Relaxed structures: NbIr

In NbIr, every Nb atom was replaced by Zr or Hf. Each began in the structure of NbIr, and the atoms and the lattice relaxed within its symmetry.

NbIr (P4/mmm), relaxed in WC (GPAW):
{"group": "P4/mmm", "cell": {"a": 2.843, "c": 3.864}, "sites": [["Ir", "1d", 0.5, 0.5, 0.5], ["Nb", "1a", 0, 0, 0]]}

NbIr (P4/mmm), relaxed in mBEEF (VASP):
{"group": "P4/mmm", "cell": {"a": 2.829, "c": 3.838}, "sites": [["Ir", "1d", 0.5, 0.5, 0.5], ["Nb", "1a", 0, 0, 0]]}

NbIr (P4/mmm), relaxed in HSE12s (VASP):
{"group": "P4/mmm", "cell": {"a": 2.838, "c": 3.853}, "sites": [["Ir", "1d", 0.5, 0.5, 0.5], ["Nb", "1a", 0, 0, 0]]}

ZrIr (P4/mmm), unstable to distortion according to a learned potential, relaxed in r2SCAN (VASP):
{"group": "P4/mmm", "cell": {"a": 3.11, "c": 3.659}, "sites": [["Ir", "1d", 0.5, 0.5, 0.5], ["Zr", "1a", 0, 0, 0]]}

ZrIr (P4/mmm), unstable to distortion according to a learned potential, relaxed in PBEsol (VASP):
{"group": "P4/mmm", "cell": {"a": 3.087, "c": 3.628}, "sites": [["Ir", "1d", 0.5, 0.5, 0.5], ["Zr", "1a", 0, 0, 0]]}

ZrIr (P4/mmm), unstable to distortion according to a learned potential, relaxed in WC (GPAW):
{"group": "P4/mmm", "cell": {"a": 3.093, "c": 3.625}, "sites": [["Ir", "1d", 0.5, 0.5, 0.5], ["Zr", "1a", 0, 0, 0]]}

ZrIr (P4/mmm), unstable to distortion according to a learned potential, relaxed in mBEEF (VASP):
{"group": "P4/mmm", "cell": {"a": 3.081, "c": 3.637}, "sites": [["Ir", "1d", 0.5, 0.5, 0.5], ["Zr", "1a", 0, 0, 0]]}

ZrIr (P4/mmm), unstable to distortion according to a learned potential, relaxed in SCAN (VASP):
{"group": "P4/mmm", "cell": {"a": 3.078, "c": 3.654}, "sites": [["Ir", "1d", 0.5, 0.5, 0.5], ["Zr", "1a", 0, 0, 0]]}

ZrIr (P4/mmm), unstable to distortion according to a learned potential, relaxed in HSE06 (VASP):
{"group": "P4/mmm", "cell": {"a": 3.092, "c": 3.664}, "sites": [["Ir", "1d", 0.5, 0.5, 0.5], ["Zr", "1a", 0, 0, 0]]}

ZrIr (P4/mmm), unstable to distortion according to a learned potential, relaxed in LDA (SIESTA):
{"group": "P4/mmm", "cell": {"a": 3.075, "c": 3.583}, "sites": [["Ir", "1d", 0.5, 0.5, 0.5], ["Zr", "1a", 0, 0, 0]]}

HfIr (P4/mmm), unstable to distortion according to a learned potential, relaxed in WC (GPAW):
{"group": "P4/mmm", "cell": {"a": 3.076, "c": 3.613}, "sites": [["Hf", "1a", 0, 0, 0], ["Ir", "1d", 0.5, 0.5, 0.5]]}

HfIr (P4/mmm), unstable to distortion according to a learned potential, relaxed in mBEEF (VASP):
{"group": "P4/mmm", "cell": {"a": 3.039, "c": 3.604}, "sites": [["Hf", "1a", 0, 0, 0], ["Ir", "1d", 0.5, 0.5, 0.5]]}

HfIr (P4/mmm), unstable to distortion according to a learned potential, relaxed in SCAN (VASP):
{"group": "P4/mmm", "cell": {"a": 3.035, "c": 3.618}, "sites": [["Hf", "1a", 0, 0, 0], ["Ir", "1d", 0.5, 0.5, 0.5]]}

HfIr (P4/mmm), unstable to distortion according to a learned potential, relaxed in HSE12s (VASP):
{"group": "P4/mmm", "cell": {"a": 3.058, "c": 3.619}, "sites": [["Hf", "1a", 0, 0, 0], ["Ir", "1d", 0.5, 0.5, 0.5]]}

HfIr (P4/mmm), unstable to distortion according to a learned potential, relaxed in HSE06 (VASP):
{"group": "P4/mmm", "cell": {"a": 3.067, "c": 3.629}, "sites": [["Hf", "1a", 0, 0, 0], ["Ir", "1d", 0.5, 0.5, 0.5]]}

HfIr (P4/mmm), held on the lattice of NbIr, relaxed in r2SCAN (VASP):
{"group": "P4/mmm", "cell": {"a": 2.864, "c": 3.867}, "sites": [["Hf", "1a", 0, 0, 0], ["Ir", "1d", 0.5, 0.5, 0.5]]}

HfIr (P4/mmm), held on the lattice of NbIr, relaxed in PBEsol (VASP):
{"group": "P4/mmm", "cell": {"a": 2.841, "c": 3.852}, "sites": [["Hf", "1a", 0, 0, 0], ["Ir", "1d", 0.5, 0.5, 0.5]]}

HfIr (P4/mmm), held on the lattice of NbIr, relaxed in WC (GPAW):
{"group": "P4/mmm", "cell": {"a": 2.843, "c": 3.865}, "sites": [["Hf", "1a", 0, 0, 0], ["Ir", "1d", 0.5, 0.5, 0.5]]}

HfIr (P4/mmm), held on the lattice of NbIr, relaxed in mBEEF (VASP):
{"group": "P4/mmm", "cell": {"a": 2.829, "c": 3.839}, "sites": [["Hf", "1a", 0, 0, 0], ["Ir", "1d", 0.5, 0.5, 0.5]]}

HfIr (P4/mmm), held on the lattice of NbIr, relaxed in SCAN (VASP):
{"group": "P4/mmm", "cell": {"a": 2.838, "c": 3.839}, "sites": [["Hf", "1a", 0, 0, 0], ["Ir", "1d", 0.5, 0.5, 0.5]]}

HfIr (P4/mmm), held on the lattice of NbIr, relaxed in HSE06 (VASP):
{"group": "P4/mmm", "cell": {"a": 2.843, "c": 3.868}, "sites": [["Hf", "1a", 0, 0, 0], ["Ir", "1d", 0.5, 0.5, 0.5]]}

HfIr (P4/mmm), held on the lattice of NbIr, relaxed in LDA (SIESTA):
{"group": "P4/mmm", "cell": {"a": 2.829, "c": 3.83}, "sites": [["Hf", "1a", 0, 0, 0], ["Ir", "1d", 0.5, 0.5, 0.5]]}
